Relaxed structures: In2Sb2Se3Te3

Sheets with different numbers of (001) layers were taken from layered In2Sb2Se3Te3, stacked as in the bulk. Indices refer to the conventional cell of the ordered crystal (P1). Each sheet stands free in vacuum, and its atoms and in-plane lattice relaxed.

A sheet of In2Sb2Se3Te3 (P1), 1 layer, relaxed in rVV10:
10
Lattice="4.1676 -0.0016 0 -0.0036 7.2684 0 0 0 20.1682" pbc="T T F"
Te 2.072 6.075 6.51
Te 0.012 2.383 6.653
Sb 4.158 4.833 8.22
In 2.098 1.172 8.354
Se 4.128 0.036 10.147
Se 2.073 3.687 10.146
Sb 4.162 2.488 12.018
In 2.11 5.986 12.002
Se 0.02 4.861 13.441
Te 2.074 1.178 13.714

A sheet of In2Sb2Se3Te3 (P1), 2 layers, relaxed in rVV10:
20
Lattice="4.1829 -0.0004 0 -0.0016 7.2965 0 0 0 30.0082" pbc="T T F"
Te 2.094 6.099 6.476
Te 0.003 2.418 6.672
Sb 0.002 4.884 8.211
In 2.094 1.145 8.321
Se 0.002 0.102 10.118
Se 2.094 3.766 10.148
Sb 0.002 2.518 11.982
In 2.094 5.984 11.994
Se 0.002 4.881 13.46
Te 2.094 1.176 13.671
Te 2.086 3.704 16.36
Te 0 7.232 16.509
Sb 4.178 2.423 18.05
In 2.093 6.062 18.27
Se 2.086 1.254 19.985
Se 4.163 4.866 20.01
Sb 4.18 0.061 21.858
In 2.103 3.583 21.871
Se 0.009 2.43 23.283
Te 2.085 6.054 23.562
